Relaxed structures: AgInS2

Biaxial strain was applied to AgInS2 in the (110) plane. Positive strain is tensile. The atoms and the rest of the lattice relaxed, so that the only stress is the imposed one.

AgInS2 (I-42d), relaxed in optB88-vdW (SIESTA):
{"group": "I-42d", "cell": {"a": 5.928, "c": 11.487}, "sites": [["Ag", "4a", 0, 0, 0], ["In", "4b", 0, 0, 0.5], ["S", "8d", 0.2443, 0.75, 0.625]]}

AgInS2 (I-42d), -1% biaxial strain in the (110) plane, relaxed in r2SCAN (our DFT code):
{"group": "Fdd2", "cell": {"a": 8.256, "b": 8.43, "c": 11.216}, "sites": [["Ag", "8a", 0, 0, 0.2524], ["In", "8a", 0, 0, 0.7504], ["S", "16b", 0.005, 0.2437, 0.8736]]}

AgInS2 (I-42d), -1% biaxial strain in the (110) plane, relaxed in PBEsol (our DFT code):
{"group": "Fdd2", "cell": {"a": 8.122, "b": 8.293, "c": 11.227}, "sites": [["Ag", "8a", 0, 0, 0.2479], ["In", "8a", 0, 0, 0.7494], ["S", "16b", 0.0016, 0.2525, 0.1264]]}

AgInS2 (I-42d), -2% biaxial strain in the (110) plane, relaxed in r2SCAN (our DFT code):
{"group": "Fdd2", "cell": {"a": 8.173, "b": 8.523, "c": 11.103}, "sites": [["Ag", "8a", 0, 0, 0.245], ["In", "8a", 0, 0, 0.7491], ["S", "16b", 0.0042, 0.2566, 0.1279]]}

AgInS2 (I-42d), -2% biaxial strain in the (110) plane, relaxed in PBEsol (our DFT code):
{"group": "Fdd2", "cell": {"a": 8.04, "b": 8.383, "c": 11.113}, "sites": [["Ag", "8a", 0, 0, 0.2543], ["In", "8a", 0, 0, 0.7513], ["S", "16b", 0.001, 0.2473, 0.8722]]}

AgInS2 (I-42d), -3% biaxial strain in the (110) plane, relaxed in r2SCAN (our DFT code):
{"group": "Fdd2", "cell": {"a": 8.089, "b": 8.616, "c": 10.989}, "sites": [["Ag", "8a", 0, 0, 0.2424], ["In", "8a", 0, 0, 0.7485], ["S", "16b", 0.0034, 0.257, 0.1295]]}

AgInS2 (I-42d), -3% biaxial strain in the (110) plane, relaxed in PBEsol (our DFT code):
{"group": "Fdd2", "cell": {"a": 7.958, "b": 8.474, "c": 11.0}, "sites": [["Ag", "8a", 0, 0, 0.2565], ["In", "8a", 0, 0, 0.7521], ["S", "16b", 0.0004, 0.247, 0.8707]]}

AgInS2 (I-42d), -3% biaxial strain in the (110) plane, relaxed in optB88-vdW (SIESTA):
{"group": "Fdd2", "cell": {"a": 8.133, "b": 8.68, "c": 11.142}, "sites": [["Ag", "8a", 0, 0, 0.2577], ["In", "8a", 0, 0, 0.7514], ["S", "16b", 0.0005, 0.2455, 0.8705]]}

AgInS2 (I-42d), -3% biaxial strain in the (110) plane, other dimensions held, relaxed in r2SCAN (our DFT code):
{"group": "Fdd2", "cell": {"a": 8.089, "b": 8.339, "c": 10.989}, "sites": [["Ag", "8a", 0, 0, 0.2454], ["In", "8a", 0, 0, 0.7499], ["S", "16b", 0.0028, 0.2553, 0.1274]]}

AgInS2 (I-42d), -3% biaxial strain in the (110) plane, other dimensions held, relaxed in PBEsol (our DFT code):
{"group": "Fdd2", "cell": {"a": 7.958, "b": 8.204, "c": 11.0}, "sites": [["Ag", "8a", 0, 0, 0.2536], ["In", "8a", 0, 0, 0.7509], ["S", "16b", 0.0001, 0.2484, 0.8728]]}
